Relaxed structures: CdAs2

A uniaxial stress strained CdAs2 along [110]. Positive strain is tensile. The atoms and the rest of the lattice relaxed, so that the only stress is the imposed one.

CdAs2 (I4122), -0.75% uniaxial strain along [110], relaxed in HSE06 (our DFT code):
{"group": "F222", "cell": {"a": 4.719, "b": 11.314, "c": 11.402}, "sites": [["As", "16k", 0.1256, 0.0939, 0.3436], ["Cd", "4a", 0, 0, 0], ["Cd", "4d", 0.25, 0.25, 0.75]]}

CdAs2 (I4122), -0.75% uniaxial strain along [110], relaxed in PBEsol (our DFT code):
{"group": "F222", "cell": {"a": 4.681, "b": 11.157, "c": 11.24}, "sites": [["As", "16k", 0.1256, 0.0961, 0.3458], ["Cd", "4a", 0, 0, 0], ["Cd", "4d", 0.25, 0.25, 0.75]]}

CdAs2 (I4122), -0.75% uniaxial strain along [110], relaxed in r2SCAN (our DFT code):
{"group": "F222", "cell": {"a": 4.722, "b": 11.299, "c": 11.384}, "sites": [["As", "16k", 0.1255, 0.0944, 0.3441], ["Cd", "4a", 0, 0, 0], ["Cd", "4d", 0.25, 0.25, 0.75]]}

CdAs2 (I4122), -0.75% uniaxial strain along [110], relaxed in TM (VASP):
{"group": "F222", "cell": {"a": 4.684, "b": 11.153, "c": 11.233}, "sites": [["As", "16k", 0.1256, 0.0961, 0.3458], ["Cd", "4a", 0, 0, 0], ["Cd", "4d", 0.25, 0.25, 0.75]]}

CdAs2 (I4122), -0.75% uniaxial strain along [110], relaxed in LDA (CP2K):
{"group": "F222", "cell": {"a": 4.659, "b": 11.067, "c": 11.147}, "sites": [["As", "16k", 0.1256, 0.0967, 0.3463], ["Cd", "4a", 0, 0, 0], ["Cd", "4d", 0.25, 0.25, 0.75]]}

CdAs2 (I4122), -1.5% uniaxial strain along [110], relaxed in HSE06 (our DFT code):
{"group": "F222", "cell": {"a": 4.732, "b": 11.229, "c": 11.402}, "sites": [["As", "16k", 0.1262, 0.0943, 0.3436], ["Cd", "4a", 0, 0, 0], ["Cd", "4d", 0.25, 0.25, 0.75]]}

CdAs2 (I4122), -1.5% uniaxial strain along [110], relaxed in PBEsol (our DFT code):
{"group": "F222", "cell": {"a": 4.696, "b": 11.073, "c": 11.237}, "sites": [["As", "16k", 0.1262, 0.0966, 0.3459], ["Cd", "4a", 0, 0, 0], ["Cd", "4d", 0.25, 0.25, 0.75]]}

CdAs2 (I4122), -1.5% uniaxial strain along [110], relaxed in r2SCAN (our DFT code):
{"group": "F222", "cell": {"a": 4.737, "b": 11.214, "c": 11.379}, "sites": [["As", "16k", 0.126, 0.0948, 0.3442], ["Cd", "4a", 0, 0, 0], ["Cd", "4d", 0.25, 0.25, 0.75]]}

CdAs2 (I4122), -1.5% uniaxial strain along [110], relaxed in TM (VASP):
{"group": "F222", "cell": {"a": 4.701, "b": 11.069, "c": 11.228}, "sites": [["As", "16k", 0.1262, 0.0966, 0.3459], ["Cd", "4a", 0, 0, 0], ["Cd", "4d", 0.25, 0.25, 0.75]]}

CdAs2 (I4122), -1.5% uniaxial strain along [110], relaxed in LDA (CP2K):
{"group": "F222", "cell": {"a": 4.675, "b": 10.984, "c": 11.145}, "sites": [["As", "16k", 0.1262, 0.0971, 0.3465], ["Cd", "4a", 0, 0, 0], ["Cd", "4d", 0.25, 0.25, 0.75]]}

CdAs2 (I4122), -2.25% uniaxial strain along [110], relaxed in HSE06 (our DFT code):
{"group": "F222", "cell": {"a": 4.746, "b": 11.143, "c": 11.401}, "sites": [["As", "16k", 0.1268, 0.0948, 0.3437], ["Cd", "4a", 0, 0, 0], ["Cd", "4d", 0.25, 0.25, 0.75]]}

CdAs2 (I4122), -2.25% uniaxial strain along [110], relaxed in PBEsol (our DFT code):
{"group": "F222", "cell": {"a": 4.712, "b": 10.989, "c": 11.234}, "sites": [["As", "16k", 0.1268, 0.0971, 0.346], ["Cd", "4a", 0, 0, 0], ["Cd", "4d", 0.25, 0.25, 0.75]]}

CdAs2 (I4122), -2.25% uniaxial strain along [110], relaxed in r2SCAN (our DFT code):
{"group": "F222", "cell": {"a": 4.75, "b": 11.128, "c": 11.381}, "sites": [["As", "16k", 0.1266, 0.0952, 0.3443], ["Cd", "4a", 0, 0, 0], ["Cd", "4d", 0.25, 0.25, 0.75]]}

CdAs2 (I4122), -2.25% uniaxial strain along [110], relaxed in LDA (VASP):
{"group": "F222", "cell": {"a": 4.677, "b": 10.888, "c": 11.128}, "sites": [["As", "16k", 0.1267, 0.0979, 0.3469], ["Cd", "4a", 0, 0, 0], ["Cd", "4d", 0.25, 0.25, 0.75]]}

CdAs2 (I4122), -2.25% uniaxial strain along [110], relaxed in TM (VASP):
{"group": "F222", "cell": {"a": 4.718, "b": 10.985, "c": 11.224}, "sites": [["As", "16k", 0.1267, 0.097, 0.346], ["Cd", "4a", 0, 0, 0], ["Cd", "4d", 0.25, 0.25, 0.75]]}

CdAs2 (I4122), -2.25% uniaxial strain along [110], other dimensions held, relaxed in HSE06 (our DFT code):
{"group": "F222", "cell": {"a": 4.708, "b": 11.143, "c": 11.4}, "sites": [["As", "16k", 0.1268, 0.0949, 0.3439], ["Cd", "4a", 0, 0, 0], ["Cd", "4d", 0.25, 0.25, 0.75]]}

CdAs2 (I4122), -2.25% uniaxial strain along [110], other dimensions held, relaxed in PBEsol (our DFT code):
{"group": "F222", "cell": {"a": 4.666, "b": 10.989, "c": 11.242}, "sites": [["As", "16k", 0.1269, 0.0972, 0.3461], ["Cd", "4a", 0, 0, 0], ["Cd", "4d", 0.25, 0.25, 0.75]]}

CdAs2 (I4122), -2.25% uniaxial strain along [110], other dimensions held, relaxed in r2SCAN (our DFT code):
{"group": "F222", "cell": {"a": 4.708, "b": 11.128, "c": 11.384}, "sites": [["As", "16k", 0.1267, 0.0954, 0.3444], ["Cd", "4a", 0, 0, 0], ["Cd", "4d", 0.25, 0.25, 0.75]]}

CdAs2 (I4122), -2.25% uniaxial strain along [110], other dimensions held, relaxed in TM (VASP):
{"group": "F222", "cell": {"a": 4.668, "b": 10.985, "c": 11.237}, "sites": [["As", "16k", 0.127, 0.0971, 0.3461], ["Cd", "4a", 0, 0, 0], ["Cd", "4d", 0.25, 0.25, 0.75]]}

CdAs2 (I4122), -2.25% uniaxial strain along [110], other dimensions held, relaxed in LDA (CP2K):
{"group": "F222", "cell": {"a": 4.644, "b": 10.9, "c": 11.151}, "sites": [["As", "16k", 0.1269, 0.0977, 0.3467], ["Cd", "4a", 0, 0, 0], ["Cd", "4d", 0.25, 0.25, 0.75]]}
